Relaxed structures: In2GaP2As

Films of In2GaP2As with (100) faces were cut to different thicknesses. Each has the bulk's composition, and bare surfaces. Indices refer to the conventional cell of the ordered crystal (Imm2). The in-plane lattice was held at the bulk's, and all atoms relaxed.

In2GaP2As (Imm2), relaxed in PBE (VASP):
{"group": "Imm2", "cell": {"a": 4.164, "b": 12.443, "c": 5.895}, "sites": [["As", "2b", 0, 0.5, 0.7253], ["Ga", "2a", 0, 0, 0.9875], ["In", "4d", 0, 0.3319, 0.0062], ["P", "4d", 0, 0.1597, 0.7624]]}

The (100) surface of In2GaP2As (Imm2), 4.2 Å film, relaxed in PBE (VASP):
12
Lattice="12.443 0 0 0 5.8955 0 0 0 15.0819" pbc="T T F"
As 0 1.54 6.105
P 4.296 1.765 6.352
P 8.147 1.765 6.352
In 2.092 2.737 7.189
In 10.351 2.737 7.189
Ga 6.222 2.721 7.311
Ga 0 5.668 7.771
In 4.129 5.685 7.893
In 8.314 5.685 7.893
P 1.925 4.713 8.729
P 10.518 4.713 8.729
As 6.222 4.488 8.977

The (100) surface of In2GaP2As (Imm2), 6.2 Å film, relaxed in PBE (VASP):
18
Lattice="12.443 0 0 0 5.8955 0 0 0 17.1637" pbc="T T F"
As 0 1.302 6.279
P 4.271 1.529 6.276
P 8.172 1.529 6.276
In 2.127 2.779 6.841
In 10.316 2.779 6.841
Ga 6.222 2.662 6.897
Ga 0 0.214 8.582
In 4.129 0.272 8.582
In 8.314 0.272 8.582
As 6.222 4.483 8.582
P 1.984 4.697 8.582
P 10.459 4.697 8.582
Ga 6.222 2.662 10.267
In 2.127 2.779 10.323
In 10.316 2.779 10.323
As 0 1.302 10.885
P 4.271 1.529 10.887
P 8.172 1.529 10.887

The (100) surface of In2GaP2As (Imm2), 8.3 Å film, relaxed in PBE (VASP):
24
Lattice="12.443 0 0 0 5.8955 0 0 0 19.2456" pbc="T T F"
As 0 1.297 6.218
P 4.29 1.539 6.278
P 8.153 1.539 6.278
In 2.124 2.703 6.945
In 10.319 2.703 6.945
Ga 6.222 2.64 7.025
Ga 0 0.074 8.404
In 4.138 0.179 8.469
In 8.305 0.179 8.469
P 1.989 4.63 8.605
P 10.454 4.63 8.605
As 6.222 4.417 8.716
As 0 1.469 10.53
P 4.232 1.683 10.64
P 8.211 1.683 10.64
Ga 6.222 3.021 10.842
In 2.084 3.127 10.777
In 10.359 3.127 10.777
Ga 0 5.587 12.221
In 4.097 5.65 12.301
In 8.346 5.65 12.301
As 6.222 4.245 13.027
P 1.931 4.487 12.968
P 10.512 4.487 12.968
